BiAsO4 (Cmmm)

BiAsO4 was built from BiVO4 (P2/m; itself made from SnO2 by substitution) by replacing V by Nb, then replacing Nb by As.

Method
The geometry is from PBEsol (VASP, 520 eV cutoff) under symmetry constraints. Values from the machine-learned potential MACE-MPA-0 follow a separate relaxation.

Computing times, on virtual CPUs of a shared server
Method | k-points | One run
PBEsol (VASP) | 5×8×5 | 43 s on 1 CPU
r2SCAN (VASP) | 5×8×5 | 2.2 min on 1 CPU
MACE-MPA-0 | n/a | under 1 s on 1 CPU
One run is the wall time to compute the 6-atom cell from scratch, at fixed geometry with those k-points, plus any analysis of its bands, orbitals and charges, which differs between methods.

A machine-learned potential finds that this structure, once disturbed, distorts and gains at least 234 meV per atom.

Structure
data_BiAsO4
_symmetry_space_group_name_H-M 'Cmmm'
_symmetry_Int_Tables_number 65
_cell_length_a 6.984
_cell_length_b 7.165
_cell_length_c 3.078
_cell_angle_alpha 90
_cell_angle_beta 90
_cell_angle_gamma 90
loop_
_atom_site_label
_atom_site_fract_x
_atom_site_fract_y
_atom_site_fract_z
O1 0 0.3302 0
O2 0.2428 0 0.5
As1 0 0.5 0.5
Bi1 0 0 0

Bi has 6 O at 2.29 to 2.37 Å; As has 6 O at 1.80 to 1.96 Å.

Properties
Method | Formation energy (eV/atom) | Volume per atom (Å³) | Bulk modulus (GPa) | Highest TO phonon at Γ (cm⁻¹)
PBEsol | −1.120 | 12.83 | 161 | 684
MACE-MPA-0 | −1.203 | 13.28 | 160 | 690

It has no band gap in PBEsol.

Experiment
A sample of this composition has been made, with a cell that fits I41/a (Sejkora et al., 1994).

Stability
At 0 K, PBEsol finds no imaginary vibration at the zone centre, though MACE-MPA-0 finds it unstable, with imaginary vibration in a supercell of 48 atoms (down to 101i cm⁻¹).